Relaxed structures: TiTaCo6

In TiTaCo6, a fraction x of the Ti atoms was replaced by Nb. Every composition used one cell of 16 atoms with 2 of these sites, and the atoms and the lattice relaxed.

NbTaCo6 (P4/mmm), relaxed in PBEsol (GPAW):
{"group": "P4/mmm", "cell": {"a": 3.592, "c": 7.195}, "sites": [["Co", "1c", 0.5, 0.5, 0], ["Co", "1d", 0.5, 0.5, 0.5], ["Co", "4i", 0, 0.5, 0.2494], ["Nb", "1a", 0, 0, 0], ["Ta", "1b", 0, 0, 0.5]]}
